NbW3C4 (Imm2)

The starting structure is that of WC (P-6m2), with 1/4 of the W replaced by Nb in one ordered arrangement.

Method
Structure relaxed by PBE in the program VASP. Relaxed separately: the machine-learned potential PET-OMat-S.

Computing times, on virtual CPUs of a shared server
Method | k-points | One run
PBE (VASP) | 13×13×13 | 6.7 min on 2 CPUs
PET-OMat-S | n/a | under 1 s on 1 CPU
One run is the wall time to compute the 8-atom cell from scratch, at fixed geometry with those k-points, plus any analysis of its bands, orbitals and charges, which differs between methods.

The density of states is a broadened average over interpolated bands, and can be 20% or more from the value at the Fermi level itself. The formation energy's elemental references include diamond-cubic C.

Structure
Orthorhombic, Imm2 (No. 44), with a = 2.948 Å, b = 11.434 Å, c = 5.121 Å
C 4d (0, 0.1290, 0.330), 4d (0, 0.3736, 0.337)
Nb 2b (1/2, 0, 0.500)
W 2a (0, 0, 0.002), 4d (0, 0.2500, 0.000)

Properties
Method | Formation energy (eV/atom) | Volume per atom (Å³) | Bulk modulus (GPa) | Density of states at E_F (states/eV per atom)
PBE | −0.196 | 10.79 | n/a | 0.39
PET-OMat-S | −0.195 | 10.84 | 350 | n/a

It has no band gap in PBE, and the states at the Fermi level are mainly W d and Nb d.

Stability
At 0 K, PET-OMat-S finds no imaginary vibration in a supercell of 32 atoms.